Relaxed structures: TaWC2

In TaWC2, every Ta atom was replaced by Ti, V, Zr or Nb. Each began in the structure of TaWC2, and the atoms and the lattice relaxed within its symmetry.

TiWC2 (R-3m), relaxed in PBEsol (VASP):
{"group": "R-3m", "cell": {"a": 3.044, "c": 14.994}, "sites": [["C", "6c", 0, 0, 0.2508], ["Ti", "3a", 0, 0, 0], ["W", "3b", 0, 0, 0.5]]}

VWC2 (R-3m), relaxed in PBEsol (VASP):
{"group": "R-3m", "cell": {"a": 3.005, "c": 14.656}, "sites": [["C", "6c", 0, 0, 0.2537], ["V", "3a", 0, 0, 0], ["W", "3b", 0, 0, 0.5]]}

ZrWC2 (R-3m), relaxed in PBEsol (VASP):
{"group": "R-3m", "cell": {"a": 3.169, "c": 15.572}, "sites": [["C", "6c", 0, 0, 0.2441], ["W", "3b", 0, 0, 0.5], ["Zr", "3a", 0, 0, 0]]}

NbWC2 (R-3m), unstable to distortion according to a learned potential, relaxed in PBEsol (VASP):
{"group": "R-3m", "cell": {"a": 3.109, "c": 15.198}, "sites": [["C", "6c", 0, 0, 0.2477], ["Nb", "3a", 0, 0, 0], ["W", "3b", 0, 0, 0.5]]}

VWC2 (R-3m), held on the lattice of TaWC2, relaxed in PBEsol (VASP):
{"group": "R-3m", "cell": {"a": 3.11, "c": 15.188}, "sites": [["C", "6c", 0, 0, 0.252], ["V", "3a", 0, 0, 0], ["W", "3b", 0, 0, 0.5]]}
